Relaxed structures: SnO

Biaxial strain was applied to SnO in the (010) plane. Positive strain is tensile. The atoms and the rest of the lattice relaxed, so that the only stress is the imposed one.

SnO (Pmn21), relaxed in PBE+D3(BJ)+SOC (SIESTA) (doubtful: it relaxed to a cell whose proportions differ from the given one's by over 8%):
{"group": "Pmn2_1", "cell": {"a": 3.392, "b": 5.915, "c": 3.503}, "sites": [["O", "2a", 0, 0.8706, 0.6783], ["Sn", "2a", 0, 0.2352, 0.5717]]}

SnO (Pmn21), -0.5% biaxial strain in the (010) plane, relaxed in PBE+D3(BJ) (VASP):
{"group": "Pmn2_1", "cell": {"a": 3.334, "b": 5.735, "c": 3.848}, "sites": [["O", "2a", 0, 0.8812, 0.7175], ["Sn", "2a", 0, 0.2359, 0.5325]]}

SnO (Pmn21), -0.5% biaxial strain in the (010) plane, relaxed in PBE+D3(BJ)+SOC (SIESTA) (doubtful: it relaxed to a cell whose proportions differ from the given one's by over 8%):
{"group": "Pmn2_1", "cell": {"a": 3.375, "b": 5.928, "c": 3.485}, "sites": [["O", "2a", 0, 0.8708, 0.6754], ["Sn", "2a", 0, 0.2355, 0.5746]]}

SnO (Pmn21), +0.5% biaxial strain in the (010) plane, relaxed in PBE+D3(BJ) (VASP):
{"group": "Pmn2_1", "cell": {"a": 3.367, "b": 5.71, "c": 3.887}, "sites": [["O", "2a", 0, 0.8824, 0.7216], ["Sn", "2a", 0, 0.2355, 0.5284]]}

SnO (Pmn21), +0.5% biaxial strain in the (010) plane, relaxed in PBE+D3(BJ)+SOC (SIESTA) (doubtful: it relaxed to a cell whose proportions differ from the given one's by over 8%):
{"group": "Pmn2_1", "cell": {"a": 3.409, "b": 5.9, "c": 3.52}, "sites": [["O", "2a", 0, 0.8705, 0.6818], ["Sn", "2a", 0, 0.2351, 0.5682]]}

SnO (Pmn21), +1% biaxial strain in the (010) plane, relaxed in PBE+D3(BJ) (VASP):
{"group": "Pmn2_1", "cell": {"a": 3.384, "b": 5.698, "c": 3.906}, "sites": [["O", "2a", 0, 0.8831, 0.7237], ["Sn", "2a", 0, 0.2353, 0.5263]]}

SnO (Pmn21), +1% biaxial strain in the (010) plane, relaxed in PBE+D3(BJ)+SOC (SIESTA) (doubtful: it relaxed to a cell whose proportions differ from the given one's by over 8%):
{"group": "Pmn2_1", "cell": {"a": 3.426, "b": 5.884, "c": 3.538}, "sites": [["O", "2a", 0, 0.8704, 0.6846], ["Sn", "2a", 0, 0.235, 0.5654]]}

SnO (Pmn21), +1% biaxial strain in the (010) plane, other dimensions held, relaxed in PBE+D3(BJ) (VASP):
{"group": "Pmn2_1", "cell": {"a": 3.384, "b": 5.722, "c": 3.906}, "sites": [["O", "2a", 0, 0.8836, 0.7237], ["Sn", "2a", 0, 0.2344, 0.5263]]}

SnO (Pmn21), +1% biaxial strain in the (010) plane, other dimensions held, relaxed in PBE+D3(BJ)+SOC (SIESTA) (doubtful: it relaxed to a cell whose proportions differ from the given one's by over 8%):
{"group": "Pmn2_1", "cell": {"a": 3.426, "b": 5.915, "c": 3.538}, "sites": [["O", "2a", 0, 0.8711, 0.6846], ["Sn", "2a", 0, 0.2339, 0.5654]]}
